Relaxed structures: ZrO2

Films of ZrO2 with (001) faces were cut to different thicknesses. Each has the bulk's composition, and bare surfaces. The in-plane lattice was held at the bulk's, and all atoms relaxed.

The (001) surface of ZrO2 (P21/c), 5.2 Å film, relaxed in r2SCAN (VASP):
12
Lattice="5.156 0 0 0 5.2298 0 0 0 17.9851" pbc="T T F"
O 0.542 1.661 6.751
O 3.12 4.276 6.751
Zr 1.791 0.386 7.602
Zr 4.369 3.001 7.602
O 3.262 1.511 8.408
O 0.684 4.126 8.408
O 1.062 1.104 9.577
O 3.64 3.719 9.577
Zr 2.533 2.229 10.383
Zr 5.111 4.844 10.383
O 3.782 0.954 11.234
O 1.204 3.569 11.234

The (001) surface of ZrO2 (P21/c), 5.2 Å film, relaxed in LDA (Quantum ESPRESSO):
12
Lattice="5.0807 0 0 0 5.1799 0 0 0 17.9851" pbc="T T F"
O 0.549 1.638 6.783
O 3.089 4.228 6.783
Zr 1.781 0.37 7.629
Zr 4.321 2.96 7.629
O 3.233 1.482 8.437
O 0.692 4.072 8.437
O 1.028 1.108 9.548
O 3.569 3.697 9.548
Zr 2.48 2.22 10.356
Zr 5.02 4.81 10.356
O 3.712 0.952 11.202
O 1.172 3.542 11.202

The (001) surface of ZrO2 (P21/c), 7.8 Å film, relaxed in r2SCAN (VASP):
18
Lattice="5.156 0 0 0 5.2298 0 0 0 20.5712" pbc="T T F"
O 0.526 1.582 6.672
O 3.105 4.196 6.672
Zr 1.77 0.311 7.537
Zr 4.348 2.926 7.537
O 3.237 1.44 8.374
O 0.659 4.055 8.374
O 0.94 1.141 9.426
O 3.518 3.756 9.426
Zr 2.38 2.263 10.286
Zr 4.958 4.877 10.286
O 3.82 1.141 11.145
O 1.242 3.756 11.145
O 1.524 1.44 12.197
O 4.102 4.055 12.197
Zr 2.991 0.311 13.034
Zr 0.413 2.926 13.034
O 4.234 1.582 13.899
O 1.656 4.196 13.899

The (001) surface of ZrO2 (P21/c), 7.8 Å film, relaxed in LDA (Quantum ESPRESSO):
18
Lattice="5.0807 0 0 0 5.1799 0 0 0 20.5712" pbc="T T F"
O 0.599 1.544 6.743
O 3.139 4.134 6.743
Zr 1.826 0.281 7.609
Zr 4.367 2.871 7.609
O 3.259 1.413 8.456
O 0.719 4.002 8.456
O 0.936 1.169 9.415
O 3.477 3.759 9.415
Zr 2.345 2.291 10.286
Zr 4.886 4.881 10.286
O 3.754 1.169 11.156
O 1.214 3.759 11.156
O 1.432 1.413 12.115
O 3.972 4.002 12.115
Zr 2.865 0.281 12.962
Zr 0.324 2.871 12.963
O 4.092 1.544 13.829
O 1.552 4.134 13.829

The (001) surface of ZrO2 (P21/c), 10.3 Å film, relaxed in r2SCAN (VASP):
24
Lattice="5.156 0 0 0 5.2298 0 0 0 23.1573" pbc="T T F"
O 3.238 4.114 6.578
O 0.849 1.551 6.809
Zr 4.49 2.851 7.472
Zr 2.05 0.199 7.655
O 0.621 4.126 8.258
O 3.612 1.316 8.557
O 3.378 3.854 9.201
O 1.248 1.038 9.544
Zr 4.846 5.004 10.088
Zr 2.506 2.377 10.391
O 0.957 3.665 10.928
O 4.048 1.282 11.311
O 3.727 3.947 11.847
O 1.662 1.565 12.23
Zr 0.113 2.853 12.766
Zr 2.929 0.225 13.069
O 1.371 4.192 13.613
O 4.397 1.375 13.957
O 4.163 3.914 14.6
O 1.998 1.104 14.899
Zr 0.569 5.03 15.502
Zr 3.285 2.379 15.686
O 1.77 3.678 16.349
O 4.537 1.116 16.579

The (001) surface of ZrO2 (P21/c), 10.3 Å film, relaxed in LDA (Quantum ESPRESSO):
24
Lattice="5.0807 0 0 0 5.1799 0 0 0 23.1573" pbc="T T F"
O 3.186 4.087 6.638
O 0.854 1.554 6.935
Zr 4.408 2.822 7.538
Zr 2.038 0.18 7.749
O 0.58 4.104 8.301
O 3.587 1.294 8.664
O 3.282 3.821 9.197
O 1.257 0.981 9.626
Zr 4.745 4.954 10.103
Zr 2.483 2.349 10.428
O 0.909 3.589 10.899
O 4.019 1.271 11.366
O 3.642 3.909 11.792
O 1.671 1.591 12.258
Zr 0.097 2.831 12.73
Zr 2.917 0.226 13.054
O 1.324 4.199 13.531
O 4.379 1.359 13.96
O 4.074 3.886 14.494
O 2 1.076 14.857
Zr 0.542 5 15.409
Zr 3.253 2.357 15.62
O 1.727 3.626 16.223
O 4.475 1.093 16.519
